Computed properties of HfTaMg2 (P4/mmm)

HfTaMg2 was built from HfTaAl2 (P4/mmm) by replacing Al by Mg.

Our DFT code relaxed the cell in r2SCAN, with our DFT code's soft PAW datasets, plane waves to 500 eV, Gaussian smearing of 0.1 eV. A copy was also relaxed with PBEsol (our DFT code).

Computing times, on virtual CPUs of a shared AMD EPYC server
Method | k-points | One run
r2SCAN (our DFT code) | 9×9×9 | 31 s on 1 CPU
PBEsol (our DFT code) | 9×9×9 | 22 s on 1 CPU
SCAN (VASP) | 9×9×9 | not given
OFR2 (VASP) | 9×9×9 | not given
HSE06 (our DFT code) | 7×7×7 | 51 s on 2 CPUs
HSE12 (our DFT code) | 7×7×7 | 58 s on 2 CPUs
One run is the wall time to compute the 4-atom cell from scratch, at fixed geometry with those k-points, plus any analysis of its bands, orbitals and charges, which differs between methods.

The plasma energy is the unscreened one, from the bands' slopes on the Fermi surface, which was sampled on a fine grid of its own, and not on the k-mesh. It is not the plasmon's energy, which is shifted by transitions between bands. Among metals that have been measured, Drude fits to optical data mostly come within 10% of such values for simple and noble metals. They are up to about 40% lower for transition metals and their compounds, and lower still for strongly correlated ones. The mean over directions is a root mean square. Spin-orbit coupling can matter with Hf and Ta: in tests on metals with 5d elements, it lowered the plasma energy by 5% typically and 17% at most. The product ρλ of resistivity and mean free path follows from the Fermi surface alone, which was sampled on a fine grid of its own, and not on the k-mesh. It assumes one mean free path λ for all electrons, and gives neither ρ nor λ by itself. The smaller it is, the less resistivity a thin film's or wire's surfaces add. As a guide to real films it is rough: among metals that have been measured, fits to resistivity against thickness match it for some, and are larger for most, at times tenfold. The mean over directions is a harmonic one, and can be far from the value in any one direction: here the values in the basal plane and along c differ by a factor of up to 1.9. Spin-orbit coupling can matter with Hf and Ta: in tests on W and Pt, it raised ρλ by 10 to 25%.

data_HfTaMg2
_symmetry_space_group_name_H-M 'P4/mmm'
_symmetry_Int_Tables_number 123
_cell_length_a 4.188
_cell_length_b 4.188
_cell_length_c 4.568
_cell_angle_alpha 90
_cell_angle_beta 90
_cell_angle_gamma 90
loop_
_atom_site_label
_atom_site_fract_x
_atom_site_fract_y
_atom_site_fract_z
Mg1 0 0.5 0.5
Hf1 0 0 0
Ta1 0.5 0.5 0

Method | Formation energy (eV/atom) | Volume per atom (Å³) | Drude plasma energy (mean over directions), in eV | Resistivity times mean free path, ρλ (mean over directions), in 10⁻¹⁶ Ω m²
r2SCAN | 0.322 | 20.03 | 4.58 | 10.12
PBEsol | 0.326 | 19.56 | 4.74 | 9.60

It has no band gap in r2SCAN, and the states at the Fermi level are mainly Ta d and Hf d. It has none in HSE06 or HSE12 either.

At 0 K, PBEsol finds an imaginary vibration in a supercell of 864 atoms, which may only come from too few k-points. In r2SCAN it is unstable against its elements.